Relaxed structures from a DFT study of Al on Hf's site in HfO2 (P42/nmc)

They can include metastable forms and reference structures, such as a clean host or a free molecule. Learned potentials proposed many of the starting structures, and made any amorphous part.

A periodic cell (20 Hf and 40 O atoms), relaxed in r2SCAN:
60
Lattice="3.5764 7.1528 -5.2019 3.5764 7.1528 5.2019 7.1528 -3.5764 -5.2019" pbc="T T T"
O 9.835 2.682 -8.092
O 8.047 4.471 -7.513
Hf 6.259 4.471 -6.503
Hf 9.835 4.471 -6.503
O 6.259 2.682 -5.491
O 9.836 2.682 -5.491
O 6.259 6.259 -5.491
O 9.836 6.259 -5.492
O 13.412 9.835 -5.491
O 8.046 0.894 -4.912
O 4.47 4.471 -4.912
O 8.046 4.47 -4.912
O 8.046 8.047 -4.912
O 11.623 8.047 -4.912
Hf 8.047 -0.894 -3.901
Hf 4.47 2.682 -3.901
Hf 8.047 2.682 -3.901
Hf 4.47 6.259 -3.901
Hf 8.047 6.259 -3.901
Hf 11.623 6.259 -3.901
Hf 8.047 9.835 -3.901
Hf 11.623 9.835 -3.901
O 6.259 -0.894 -2.891
O 2.682 2.682 -2.891
O 6.259 2.682 -2.89
O 9.835 2.682 -2.891
O 6.259 6.259 -2.891
O 9.835 6.258 -2.891
O 6.259 9.835 -2.891
O 9.835 9.835 -2.891
O 4.471 0.894 -2.311
O 8.047 0.894 -2.311
O 4.471 4.471 -2.311
O 8.047 4.471 -2.311
O 4.47 8.047 -2.311
O 8.047 8.047 -2.311
O 11.623 8.047 -2.311
O 8.047 11.623 -2.311
Hf 2.682 0.894 -1.301
Hf 6.259 0.894 -1.301
Hf 2.682 4.471 -1.301
Hf 6.259 4.471 -1.301
Hf 9.835 4.471 -1.301
Hf 6.259 8.047 -1.301
Hf 9.835 8.047 -1.301
Hf 6.259 11.623 -1.301
O 2.683 2.682 -0.29
O 6.259 2.682 -0.289
O 6.259 6.259 -0.29
O 9.836 6.259 -0.29
O 6.259 9.835 -0.289
O 0.893 0.894 0.29
O 4.47 4.471 0.29
O 8.046 4.47 0.29
O 4.47 8.047 0.29
O 8.046 8.047 0.29
Hf 4.471 6.258 1.301
Hf 8.047 6.258 1.301
O 6.259 6.259 2.311
O 4.47 8.047 2.89

A periodic cell (1 Al, 19 Hf and 40 O atoms, charge -1), relaxed in r2SCAN:
60
Lattice="3.5764 7.1528 -5.2019 3.5764 7.1528 5.2019 7.1528 -3.5764 -5.2019" pbc="T T T"
O 9.866 2.779 -8.088
O 8.036 4.432 -7.529
Hf 6.311 4.462 -6.505
Hf 9.939 4.486 -6.505
O 9.822 2.644 -5.499
O 6.287 2.724 -5.497
O 6.271 6.24 -5.533
O 9.795 6.319 -5.52
O 13.372 9.83 -5.474
O 8.008 0.892 -4.911
O 4.359 4.44 -4.914
O 8.102 4.473 -4.913
O 11.695 8.026 -4.912
O 7.992 8.077 -4.874
Hf 8.063 -0.897 -3.912
Hf 4.477 2.669 -3.901
Hf 8.046 2.683 -3.901
Hf 4.475 6.226 -3.902
Hf 8.033 6.261 -3.917
Hf 11.588 6.261 -3.902
Hf 11.626 9.845 -3.897
Hf 8.048 9.877 -3.9
O 6.251 5.978 -2.997
O 6.268 10.115 -2.997
O 6.296 -1.049 -2.905
O 2.666 2.582 -2.944
O 9.838 2.608 -2.885
O 6.256 2.735 -2.885
O 9.802 6.395 -2.901
O 9.813 9.728 -2.887
O 4.509 0.872 -2.279
O 7.993 0.901 -2.299
O 4.406 4.429 -2.293
O 8.098 4.454 -2.3
O 11.64 8.068 -2.322
O 8.117 11.646 -2.293
O 7.849 8.042 -2.226
O 4.67 8.055 -2.231
Hf 2.683 0.894 -1.32
Hf 6.266 0.958 -1.27
Hf 9.829 4.418 -1.273
Hf 2.633 4.481 -1.298
Hf 6.25 4.574 -1.314
Hf 9.737 8.038 -1.304
Al 6.257 8.053 -1.3
Hf 6.268 11.531 -1.321
O 6.246 6.451 -0.387
O 6.265 9.651 -0.385
O 2.688 2.7 -0.332
O 6.294 2.698 -0.271
O 9.881 6.205 -0.316
O 0.954 0.866 0.32
O 4.586 4.508 0.29
O 7.973 4.503 0.288
O 8.322 8.039 0.38
O 4.201 8.062 0.372
Hf 4.463 6.283 1.298
Hf 8.087 6.269 1.307
O 6.277 6.34 2.258
O 4.434 8.045 2.918

A periodic cell (1 Al, 19 Hf and 40 O atoms, charge +1), relaxed in r2SCAN:
60
Lattice="3.5764 7.1528 -5.2019 3.5764 7.1528 5.2019 7.1528 -3.5764 -5.2019" pbc="T T T"
O 9.911 2.904 -8.068
O 7.921 4.433 -7.577
Hf 6.171 4.478 -6.526
Hf 9.654 4.5 -6.49
O 6.275 2.717 -5.531
O 9.865 2.691 -5.455
O 6.23 6.246 -5.532
O 9.888 6.3 -5.496
O 13.469 9.789 -5.508
O 8.011 0.982 -5.025
O 4.451 4.412 -5.017
O 8.104 4.517 -4.967
O 11.734 8.044 -4.985
O 7.995 8.072 -4.928
Hf 8.003 -0.781 -4.038
Hf 4.444 6.153 -4.011
Hf 4.453 2.677 -3.931
Hf 8.006 2.722 -3.924
Hf 7.968 6.305 -3.871
Hf 11.598 6.357 -3.874
Hf 7.95 9.814 -3.884
Hf 11.623 9.855 -3.927
O 6.157 9.99 -2.961
O 6.338 -1.202 -2.915
O 2.68 2.567 -2.922
O 9.784 2.635 -2.882
O 6.235 2.774 -2.91
O 6.17 6.121 -2.945
O 9.801 6.467 -2.937
O 9.787 9.711 -2.939
O 7.934 0.893 -2.4
O 4.391 4.45 -2.394
O 8.077 4.531 -2.351
O 11.703 8.087 -2.412
O 8.02 11.62 -2.4
O 4.521 0.793 -2.322
O 7.877 8.061 -2.266
Hf 2.667 0.904 -1.351
Hf 6.229 4.548 -1.376
Hf 9.813 8.067 -1.378
Hf 6.178 11.494 -1.358
Hf 6.251 0.949 -1.265
Hf 9.793 4.418 -1.27
Hf 2.687 4.515 -1.296
O 4.671 8.005 -1.152
Al 6.638 8.011 -0.948
O 9.936 6.258 -0.357
O 2.647 2.719 -0.34
O 6.369 2.715 -0.31
O 6.431 6.302 -0.298
O 6.379 9.72 -0.321
O 4.526 4.452 0.214
O 8.152 4.463 0.265
O 4.484 8.033 0.333
O 8.173 8.018 0.29
O 0.982 0.887 0.436
Hf 4.408 6.139 1.332
Hf 8.039 6.214 1.309
O 6.219 6.29 2.286
O 4.4 8.073 2.865

A periodic cell (1 Al, 19 Hf and 40 O atoms, atomic moments summing to 0.9 μB), relaxed in r2SCAN:
60
Lattice="3.5764 7.1528 -5.2019 3.5764 7.1528 5.2019 7.1528 -3.5764 -5.2019" pbc="T T T"
O 9.873 2.822 -8.071
O 7.987 4.426 -7.537
Hf 6.245 4.474 -6.511
Hf 9.812 4.499 -6.469
O 6.277 2.711 -5.519
O 9.834 2.664 -5.478
O 6.25 6.25 -5.531
O 9.838 6.333 -5.506
O 13.468 9.813 -5.485
O 8.012 0.955 -4.976
O 4.417 4.405 -4.983
O 11.736 8.048 -4.952
O 8.116 4.506 -4.933
O 7.996 8.083 -4.928
O 4.573 8.035 -4.66
Hf 8.033 -0.787 -3.963
Hf 4.452 2.645 -3.934
Hf 8.035 2.722 -3.908
Hf 4.447 6.142 -3.949
Hf 8 6.302 -3.903
Hf 11.591 6.314 -3.901
Hf 11.623 9.848 -3.9
Hf 8.004 9.856 -3.91
O 6.222 6.006 -2.98
O 6.231 10.085 -2.984
O 6.305 -1.105 -2.902
O 2.664 2.565 -2.943
O 9.819 2.61 -2.885
O 6.235 2.75 -2.907
O 9.794 6.412 -2.915
O 9.796 9.713 -2.916
O 7.967 0.896 -2.351
O 4.389 4.441 -2.354
O 11.655 8.067 -2.372
O 8.085 11.647 -2.358
O 4.513 0.852 -2.329
O 8.084 4.455 -2.319
O 7.856 8.038 -2.276
O 4.713 8.028 -1.808
Hf 6.225 4.555 -1.353
Hf 9.76 8.046 -1.35
Hf 2.687 0.907 -1.331
Hf 6.252 0.963 -1.282
Hf 9.794 4.423 -1.257
Hf 2.646 4.504 -1.302
Hf 6.236 11.522 -1.344
Al 6.458 8.026 -1.103
O 6.315 9.689 -0.353
O 2.658 2.713 -0.341
O 6.324 2.71 -0.293
O 9.928 6.238 -0.325
O 6.323 6.365 -0.335
O 4.546 4.481 0.24
O 8.08 4.477 0.278
O 8.202 8.014 0.286
O 4.279 8.054 0.395
Hf 4.449 6.213 1.313
Hf 8.062 6.24 1.301
O 6.261 6.319 2.273
O 4.421 8.046 2.975

A periodic cell (1 Al, 47 Hf and 96 O atoms, charge -1), relaxed in r2SCAN:
144
Lattice="0 -7.1528 10.4038 7.1528 -10.7293 0 7.1528 10.7293 0" pbc="T T T"
O 4.48 -6.262 0.298
O 8.046 -6.252 0.283
O 4.487 -2.686 0.28
O 8.037 -2.669 0.308
O 11.622 -2.668 0.308
O 0.906 0.895 0.301
O 4.457 0.891 0.302
O 8.049 0.9 0.289
O 11.617 0.899 0.289
O 4.466 4.478 0.282
O 8.033 4.468 0.298
O 8.035 8.044 0.279
Hf 8.074 -8.04 1.29
Hf 4.47 -4.467 1.3
Hf 8.05 -4.471 1.298
Hf 11.618 -4.471 1.3
Hf 0.921 -0.896 1.292
Hf 4.445 -0.9 1.294
Hf 8.033 -0.871 1.324
Hf 11.636 -0.869 1.326
Hf 4.444 2.686 1.284
Hf 8.033 2.67 1.321
Hf 11.637 2.672 1.321
Hf 8.05 6.263 1.302
O 9.837 -7.801 2.235
O 2.682 -1.14 2.234
O 6.305 -8.118 2.306
O 2.685 -4.535 2.288
O 6.26 -4.467 2.304
O 9.833 -4.404 2.294
O 9.834 -0.857 2.29
O 6.212 -0.818 2.311
O 13.458 -0.818 2.31
O 6.21 2.609 2.307
O 9.835 2.664 2.289
O 6.257 6.264 2.302
O 4.488 -6.297 2.885
O 8.025 -6.215 2.908
O 0.874 -2.727 2.904
O 4.492 -2.723 2.903
O 8.033 -2.636 2.892
O 11.637 -2.638 2.892
O 8.028 0.9 2.902
O 11.64 0.896 2.901
O 8.03 4.436 2.884
O 4.492 4.52 2.909
O 8.246 -9.835 2.955
O 4.271 0.892 2.956
Hf 6.357 -9.836 3.886
Hf 9.834 -6.392 3.913
Hf 2.682 -6.215 3.907
Hf 6.252 -6.245 3.898
Hf 6.266 -2.692 3.893
Hf 9.834 -2.729 3.913
Hf 13.405 -2.695 3.894
Hf 2.682 -2.548 3.912
Al 2.682 0.895 3.89
Hf 6.159 0.896 3.884
Hf 9.834 0.892 3.888
Hf 6.264 4.484 3.896
O 9.835 -8.259 4.849
O 2.681 -0.68 4.848
O 6.191 -11.66 4.889
O 6.185 -8.011 4.886
O 6.26 -4.467 4.925
O 9.838 -4.522 4.888
O 13.418 -4.471 4.925
O 2.686 -4.419 4.878
O 6.332 -0.928 4.889
O 9.837 -0.91 4.89
O 6.335 2.719 4.888
O 9.841 2.697 4.885
O 4.443 -9.837 5.501
O 8.101 -6.309 5.489
O 11.574 -6.309 5.489
O 4.429 -6.222 5.491
O 8.1 -2.718 5.497
O 11.582 -2.718 5.497
O 0.949 -2.631 5.484
O 4.421 -2.629 5.483
O 8.086 0.895 5.501
O 8.1 4.506 5.491
O 7.772 -9.833 5.565
O 4.747 0.896 5.563
Hf 8.036 -11.592 6.509
Hf 8.041 -8.078 6.513
Hf 11.642 -8.076 6.512
Hf 4.473 -8.042 6.463
Hf 8.068 -4.502 6.498
Hf 11.611 -4.502 6.498
Hf 0.909 -4.437 6.49
Hf 4.463 -4.436 6.491
Hf 4.49 -0.863 6.512
Hf 8.058 -0.899 6.467
Hf 11.624 -0.899 6.469
Hf 8.054 2.69 6.463
O 6.249 -11.646 7.51
O 9.838 -11.629 7.49
O 9.841 -8.053 7.494
O 2.686 -8.037 7.49
O 6.251 -8.024 7.51
O 6.265 -4.468 7.493
O 9.84 -4.498 7.51
O 13.413 -4.471 7.493
O 2.685 -4.45 7.495
O 6.278 -0.919 7.509
O 9.839 -0.888 7.501
O 6.276 2.702 7.511
O 8.045 -13.421 8.091
O 4.478 -9.831 8.088
O 8.054 -9.834 8.114
O 8.049 -6.254 8.097
O 11.63 -6.255 8.097
O 0.9 -6.238 8.092
O 4.472 -6.235 8.093
O 4.479 -2.69 8.09
O 8.063 -2.704 8.096
O 11.615 -2.704 8.096
O 4.472 0.891 8.114
O 8.046 0.896 8.087
Hf 6.252 -13.412 9.096
Hf 2.684 -9.84 9.073
Hf 6.25 -9.829 9.115
Hf 9.841 -9.82 9.127
Hf 2.687 -6.265 9.078
Hf 6.258 -6.255 9.093
Hf 13.421 -6.254 9.094
Hf 9.84 -6.245 9.107
Hf 2.686 -2.682 9.089
Hf 6.274 -2.683 9.095
Hf 9.84 -2.682 9.108
Hf 6.275 0.9 9.114
O 6.262 -15.2 10.104
O 6.264 -11.624 10.105
O 9.831 -11.621 10.1
O 2.681 -8.047 10.083
O 6.26 -8.039 10.11
O 9.832 -8.036 10.104
O 13.412 -8.039 10.11
O 2.683 -4.478 10.083
O 6.252 -4.471 10.104
O 9.835 -4.465 10.109
O 6.25 -0.893 10.104
O 9.835 -0.889 10.102

A periodic cell (48 Hf and 96 O atoms), relaxed in r2SCAN:
144
Lattice="0 -7.1528 10.4038 7.1528 -10.7293 0 7.1528 10.7293 0" pbc="T T T"
O 4.47 -6.259 0.29
O 8.046 -6.259 0.29
O 4.47 -2.682 0.29
O 8.046 -2.682 0.29
O 11.623 -2.682 0.29
O 0.894 0.894 0.29
O 4.47 0.894 0.29
O 8.046 0.894 0.29
O 11.623 0.894 0.29
O 4.47 4.471 0.29
O 8.046 4.471 0.29
O 8.046 8.047 0.29
Hf 8.047 -8.047 1.301
Hf 4.47 -4.471 1.301
Hf 8.047 -4.471 1.301
Hf 11.623 -4.471 1.301
Hf 0.894 -0.894 1.301
Hf 4.471 -0.894 1.301
Hf 8.047 -0.894 1.301
Hf 11.623 -0.894 1.301
Hf 4.471 2.682 1.301
Hf 8.047 2.682 1.301
Hf 11.623 2.682 1.301
Hf 8.047 6.259 1.301
O 6.259 -8.047 2.311
O 9.835 -8.047 2.311
O 2.682 -4.471 2.311
O 6.259 -4.471 2.311
O 9.835 -4.471 2.311
O 2.682 -0.894 2.311
O 6.259 -0.894 2.311
O 9.835 -0.894 2.311
O 13.412 -0.894 2.311
O 6.259 2.682 2.311
O 9.835 2.682 2.311
O 6.259 6.259 2.311
O 8.047 -9.835 2.891
O 4.471 -6.259 2.891
O 8.047 -6.259 2.891
O 0.894 -2.682 2.891
O 4.471 -2.682 2.891
O 8.047 -2.682 2.891
O 11.623 -2.682 2.891
O 4.471 0.894 2.891
O 8.047 0.894 2.891
O 11.623 0.894 2.891
O 4.471 4.471 2.891
O 8.047 4.471 2.891
Hf 6.259 -9.835 3.901
Hf 2.682 -6.259 3.901
Hf 6.259 -6.259 3.901
Hf 9.835 -6.259 3.901
Hf 2.682 -2.682 3.901
Hf 6.259 -2.682 3.901
Hf 9.835 -2.682 3.901
Hf 13.412 -2.682 3.901
Hf 2.682 0.894 3.901
Hf 6.259 0.894 3.901
Hf 9.835 0.894 3.901
Hf 6.259 4.471 3.901
O 6.259 -11.623 4.912
O 6.259 -8.047 4.912
O 9.836 -8.047 4.912
O 2.683 -4.471 4.912
O 6.259 -4.471 4.912
O 9.836 -4.471 4.912
O 13.412 -4.471 4.912
O 2.683 -0.894 4.912
O 6.259 -0.894 4.912
O 9.836 -0.894 4.912
O 6.259 2.682 4.912
O 9.836 2.682 4.912
O 4.47 -9.835 5.492
O 8.046 -9.835 5.492
O 4.47 -6.259 5.492
O 8.046 -6.259 5.492
O 11.623 -6.259 5.492
O 0.893 -2.682 5.492
O 4.47 -2.682 5.492
O 8.046 -2.682 5.492
O 11.623 -2.682 5.492
O 4.47 0.894 5.492
O 8.046 0.894 5.492
O 8.046 4.471 5.492
Hf 8.047 -11.624 6.503
Hf 4.47 -8.047 6.503
Hf 8.047 -8.047 6.503
Hf 11.623 -8.047 6.503
Hf 0.894 -4.471 6.503
Hf 4.471 -4.471 6.503
Hf 8.047 -4.471 6.503
Hf 11.623 -4.471 6.503
Hf 4.471 -0.894 6.503
Hf 8.047 -0.894 6.503
Hf 11.623 -0.894 6.503
Hf 8.047 2.682 6.503
O 6.259 -11.624 7.513
O 9.835 -11.624 7.513
O 2.682 -8.047 7.513
O 6.259 -8.047 7.513
O 9.835 -8.047 7.513
O 2.682 -4.471 7.513
O 6.259 -4.471 7.513
O 9.835 -4.471 7.513
O 13.412 -4.471 7.513
O 6.259 -0.894 7.513
O 9.835 -0.894 7.513
O 6.259 2.682 7.513
O 8.047 -13.411 8.092
O 4.471 -9.835 8.092
O 8.047 -9.835 8.092
O 0.894 -6.259 8.092
O 4.471 -6.259 8.092
O 8.047 -6.259 8.092
O 11.623 -6.259 8.092
O 4.471 -2.682 8.092
O 8.047 -2.682 8.092
O 11.623 -2.682 8.092
O 4.471 0.894 8.092
O 8.047 0.894 8.092
Hf 6.259 -13.411 9.103
Hf 2.682 -9.835 9.103
Hf 6.259 -9.835 9.103
Hf 9.835 -9.835 9.103
Hf 2.682 -6.259 9.103
Hf 6.259 -6.259 9.103
Hf 9.835 -6.259 9.103
Hf 13.412 -6.259 9.103
Hf 2.682 -2.682 9.103
Hf 6.259 -2.682 9.103
Hf 9.835 -2.682 9.103
Hf 6.259 0.894 9.103
O 6.259 -15.2 10.114
O 6.259 -11.623 10.114
O 9.836 -11.623 10.114
O 2.683 -8.047 10.114
O 6.259 -8.047 10.114
O 9.836 -8.047 10.114
O 13.412 -8.047 10.114
O 2.683 -4.471 10.114
O 6.259 -4.47 10.114
O 9.836 -4.471 10.114
O 6.259 -0.894 10.114
O 9.836 -0.894 10.114

A periodic cell (1 Al, 47 Hf and 96 O atoms, charge +1), relaxed in r2SCAN:
144
Lattice="0 -7.1528 10.4038 7.1528 -10.7293 0 7.1528 10.7293 0" pbc="T T T"
O 8.052 -6.132 0.225
O 8.06 -2.647 0.236
O 8.061 7.896 0.222
O 4.599 -6.292 0.304
O 11.722 -2.654 0.306
O 4.455 -2.64 0.272
O 4.375 0.893 0.332
O 8.099 0.905 0.26
O 11.736 0.881 0.287
O 4.409 4.433 0.283
O 8.076 4.438 0.268
O 1.01 0.884 0.574
Hf 8.057 -7.914 1.202
Hf 4.481 -4.453 1.229
Hf 11.624 -4.485 1.243
Hf 0.903 -1.043 1.201
Hf 8.04 -4.392 1.321
Hf 4.374 -0.896 1.349
Hf 8.006 -0.873 1.298
Hf 11.651 -0.888 1.343
Hf 4.37 2.678 1.35
Hf 8.005 2.659 1.316
Hf 11.657 2.662 1.337
Hf 8.039 6.178 1.347
O 9.748 -7.912 2.304
O 2.714 -4.605 2.271
O 6.234 -4.424 2.3
O 9.858 -4.336 2.277
O 2.597 -1.044 2.299
O 9.818 -0.884 2.28
O 6.2 -0.826 2.303
O 6.196 2.623 2.308
O 9.818 2.675 2.277
O 6.229 6.208 2.312
O 6.382 -8.257 2.354
O 13.532 -0.689 2.352
O 4.542 -6.406 2.898
O 8.027 -6.181 2.852
O 0.87 -2.773 2.853
O 4.453 -2.671 2.881
O 8.02 -2.635 2.86
O 11.693 -2.549 2.893
O 8.006 0.899 2.852
O 11.564 0.896 2.876
O 8.023 4.432 2.906
O 4.447 4.46 2.891
O 4.317 0.895 2.989
Hf 6.12 -9.84 3.947
Hf 9.816 -6.36 3.905
Hf 2.712 -6.251 3.878
Hf 6.288 -6.264 3.923
Hf 6.233 -2.687 3.889
Hf 9.848 -2.692 3.866
Hf 13.434 -2.693 3.924
Hf 2.67 -2.591 3.902
Hf 6.195 0.898 3.876
Hf 9.761 0.899 3.871
Hf 6.222 4.473 3.907
O 8.293 -9.846 4.053
Al 3.071 0.89 4.302
O 9.985 -8.121 4.947
O 2.746 -4.46 4.868
O 6.353 -4.475 4.899
O 9.864 -4.487 4.864
O 13.476 -4.468 4.919
O 6.298 -0.893 4.899
O 9.901 -0.875 4.885
O 2.843 -0.834 4.941
O 6.287 2.684 4.907
O 9.92 2.669 4.894
O 6.308 -11.656 4.955
O 6.322 -8.03 4.956
O 8.099 0.905 5.447
O 4.59 -9.839 5.473
O 8.093 -9.848 5.534
O 8.141 -6.268 5.467
O 4.511 -6.247 5.49
O 11.684 -6.245 5.489
O 0.99 -2.696 5.462
O 4.55 -2.702 5.482
O 8.119 -2.66 5.459
O 11.64 -2.701 5.477
O 4.56 0.891 5.538
O 8.116 4.456 5.53
Hf 4.462 -8.036 6.492
Hf 11.648 -8.011 6.52
Hf 0.909 -4.501 6.512
Hf 4.462 -4.474 6.498
Hf 11.632 -4.467 6.499
Hf 8.069 -4.429 6.455
Hf 4.497 -0.937 6.518
Hf 8.061 -0.868 6.464
Hf 11.631 -0.915 6.487
Hf 8.055 2.659 6.51
Hf 8.048 -11.744 6.573
Hf 8.047 -7.952 6.567
O 6.258 -11.659 7.53
O 9.855 -11.675 7.524
O 2.691 -8.048 7.501
O 6.254 -8.034 7.532
O 9.856 -8.032 7.535
O 6.281 -4.506 7.493
O 9.843 -4.511 7.497
O 13.421 -4.466 7.511
O 2.696 -4.447 7.503
O 6.303 -0.899 7.513
O 9.838 -0.881 7.485
O 6.284 2.693 7.524
O 8.057 -9.837 8.013
O 8.055 0.894 8.049
O 8.05 -13.384 8.061
O 4.484 -9.838 8.062
O 4.462 -6.259 8.112
O 8.055 -6.315 8.075
O 11.644 -6.276 8.089
O 4.506 -2.684 8.079
O 8.069 -2.734 8.064
O 11.618 -2.694 8.077
O 4.48 0.88 8.104
O 0.907 -6.23 8.191
Hf 6.245 -13.381 9.108
Hf 2.693 -9.884 9.066
Hf 6.262 -9.79 9.086
Hf 9.847 -9.8 9.088
Hf 6.262 -6.254 9.088
Hf 9.851 -6.267 9.106
Hf 13.394 -6.27 9.124
Hf 6.288 -2.725 9.086
Hf 9.845 -2.725 9.09
Hf 2.711 -2.638 9.091
Hf 6.271 0.843 9.096
Hf 2.697 -6.265 9.159
O 6.375 -15.196 10.108
O 6.223 -11.57 10.098
O 9.912 -11.575 10.096
O 2.612 -8.092 10.093
O 13.54 -8.076 10.11
O 6.281 -8.017 10.117
O 9.912 -8.042 10.119
O 6.265 -4.491 10.116
O 9.942 -4.484 10.106
O 2.609 -4.441 10.095
O 6.208 -0.958 10.105
O 9.952 -0.942 10.074

A periodic cell (1 Al, 47 Hf and 96 O atoms, atomic moments summing to 0.9 μB), relaxed in r2SCAN:
144
Lattice="0 -7.1528 10.4038 7.1528 -10.7293 0 7.1528 10.7293 0" pbc="T T T"
O 4.54 -6.302 0.306
O 8.057 -6.175 0.254
O 4.472 -2.676 0.285
O 8.04 -2.66 0.288
O 11.689 -2.651 0.308
O 4.402 0.891 0.316
O 8.059 0.894 0.278
O 11.697 0.884 0.29
O 8.047 4.44 0.297
O 4.448 4.46 0.289
O 8.049 7.946 0.252
O 1.029 0.885 0.601
Hf 8.072 -7.936 1.272
Hf 4.477 -4.476 1.274
Hf 11.628 -4.474 1.28
Hf 8.052 -4.423 1.322
Hf 0.917 -1.022 1.271
Hf 4.418 -0.903 1.315
Hf 8.026 -0.874 1.323
Hf 4.417 2.687 1.315
Hf 8.025 2.655 1.328
Hf 8.05 6.203 1.329
Hf 11.655 -0.88 1.354
Hf 11.653 2.652 1.35
O 6.335 -8.188 2.338
O 9.818 -7.827 2.271
O 2.695 -4.576 2.292
O 6.255 -4.469 2.308
O 9.848 -4.389 2.298
O 2.664 -1.13 2.269
O 9.833 -0.878 2.295
O 6.207 -0.836 2.316
O 13.489 -0.77 2.341
O 6.207 2.6 2.314
O 9.83 2.644 2.295
O 6.254 6.237 2.314
O 4.507 -6.349 2.896
O 8.026 -6.218 2.881
O 0.873 -2.744 2.882
O 4.482 -2.729 2.9
O 8.031 -2.647 2.888
O 11.662 -2.613 2.894
O 8.017 0.883 2.886
O 11.613 0.887 2.904
O 8.029 4.416 2.917
O 4.486 4.496 2.906
O 4.294 0.885 2.966
O 8.311 -9.84 3.389
Hf 9.834 -6.371 3.911
Hf 2.7 -6.234 3.913
Hf 6.268 -6.243 3.911
Hf 6.25 -2.686 3.899
Hf 9.846 -2.709 3.905
Hf 13.419 -2.704 3.913
Hf 2.683 -2.58 3.913
Hf 6.167 0.892 3.88
Hf 9.8 0.894 3.882
Hf 6.245 4.47 3.918
Hf 6.255 -9.836 3.953
Al 2.885 0.888 4.125
O 6.242 -11.677 4.926
O 9.896 -8.187 4.913
O 6.246 -7.997 4.929
O 6.308 -4.465 4.921
O 9.857 -4.506 4.884
O 13.444 -4.478 4.931
O 2.7 -4.443 4.885
O 6.308 -0.911 4.902
O 9.889 -0.889 4.897
O 2.74 -0.767 4.913
O 6.297 2.688 4.907
O 9.892 2.675 4.902
O 4.57 -9.835 5.49
O 8.124 -6.284 5.48
O 11.62 -6.285 5.49
O 4.464 -6.226 5.495
O 0.963 -2.668 5.478
O 4.467 -2.665 5.484
O 8.119 -2.684 5.488
O 11.61 -2.715 5.493
O 4.601 0.885 5.52
O 8.096 0.896 5.481
O 8.104 4.47 5.549
O 7.875 -9.841 5.574
Hf 8.044 -11.654 6.528
Hf 11.632 -8.06 6.51
Hf 4.472 -8.037 6.482
Hf 8.04 -8.03 6.525
Hf 0.908 -4.461 6.515
Hf 4.457 -4.453 6.506
Hf 8.062 -4.469 6.483
Hf 11.617 -4.491 6.5
Hf 4.484 -0.896 6.515
Hf 8.059 -0.885 6.483
Hf 11.635 -0.905 6.479
Hf 8.054 2.659 6.511
O 6.259 -11.645 7.523
O 9.841 -11.649 7.515
O 2.691 -8.039 7.504
O 6.256 -8.039 7.529
O 9.838 -8.046 7.517
O 2.689 -4.454 7.512
O 6.269 -4.473 7.501
O 9.837 -4.493 7.511
O 13.411 -4.488 7.511
O 6.282 -0.895 7.513
O 9.843 -0.882 7.5
O 6.266 2.695 7.521
O 8.043 -13.414 8.079
O 4.476 -9.834 8.081
O 8.057 -9.836 8.101
O 8.044 -6.272 8.085
O 11.62 -6.269 8.093
O 4.471 -6.244 8.107
O 4.486 -2.682 8.089
O 8.061 -2.705 8.094
O 11.623 -2.701 8.092
O 4.47 0.889 8.105
O 8.052 0.899 8.075
O 0.9 -6.246 8.217
Hf 6.254 -13.406 9.112
Hf 2.694 -9.876 9.079
Hf 6.248 -9.816 9.106
Hf 9.842 -9.809 9.117
Hf 2.705 -6.269 9.147
Hf 6.261 -6.258 9.098
Hf 9.826 -6.266 9.104
Hf 13.375 -6.266 9.114
Hf 2.692 -2.655 9.094
Hf 6.271 -2.707 9.1
Hf 9.846 -2.719 9.103
Hf 6.27 0.873 9.111
O 6.362 -15.209 10.122
O 6.231 -11.606 10.107
O 9.883 -11.591 10.113
O 2.645 -8.086 10.096
O 13.519 -8.053 10.121
O 6.251 -8.031 10.123
O 9.859 -8.039 10.123
O 6.247 -4.486 10.118
O 9.871 -4.49 10.117
O 2.642 -4.448 10.096
O 6.228 -0.925 10.108
O 9.898 -0.934 10.102

A periodic cell (1 Al, 19 Hf and 40 O atoms, charge +1), relaxed in r2SCAN:
60
Lattice="3.5764 7.1528 -5.2019 3.5764 7.1528 5.2019 7.1528 -3.5764 -5.2019" pbc="T T T"
O 9.738 2.755 -8.003
O 7.988 4.412 -7.495
Hf 6.228 4.292 -6.573
Hf 9.901 4.362 -6.447
O 6.223 6.16 -5.576
O 9.828 2.514 -5.425
O 6.26 2.655 -5.422
O 9.849 6.261 -5.426
O 13.389 9.801 -5.446
O 7.906 0.79 -4.872
O 4.283 4.338 -4.909
O 8.193 4.4 -4.914
O 11.768 7.945 -4.852
O 7.978 7.983 -4.934
O 6.251 6.089 -4.088
Hf 4.19 6.198 -3.951
Hf 8.033 -0.994 -3.887
Hf 4.574 2.576 -3.898
Hf 8.049 2.584 -3.922
Hf 11.729 6.12 -3.909
Hf 8.325 6.196 -3.908
Hf 7.944 9.743 -3.895
Hf 11.512 9.726 -3.821
O 2.775 2.674 -2.861
O 9.784 2.805 -2.864
O 6.223 9.983 -2.908
O 6.296 -1.081 -2.806
O 6.286 2.774 -2.799
O 9.976 6.35 -2.798
O 9.698 9.735 -2.796
O 4.533 0.877 -2.314
O 8.024 0.924 -2.273
O 4.553 4.715 -2.297
O 7.984 4.766 -2.269
O 4.67 7.834 -2.281
O 7.824 7.845 -2.277
O 8.007 11.687 -2.284
O 11.626 8.139 -2.239
Hf 2.713 4.449 -1.354
Hf 6.278 0.846 -1.284
Hf 2.717 0.951 -1.334
Hf 9.832 4.395 -1.325
Al 6.242 7.939 -1.297
Hf 9.753 7.913 -1.23
Hf 6.23 11.409 -1.224
Hf 6.281 4.402 -1.148
O 6.244 6.348 -0.39
O 2.713 2.694 -0.284
O 6.193 9.517 -0.34
O 6.311 2.546 -0.189
O 9.787 6.115 -0.231
O 0.924 0.837 0.257
O 4.611 4.389 0.326
O 7.917 4.385 0.339
O 4.196 7.961 0.365
O 8.27 7.967 0.364
Hf 4.45 6.191 1.329
Hf 8.07 6.163 1.326
O 6.266 6.296 2.332
O 4.5 8.082 2.9
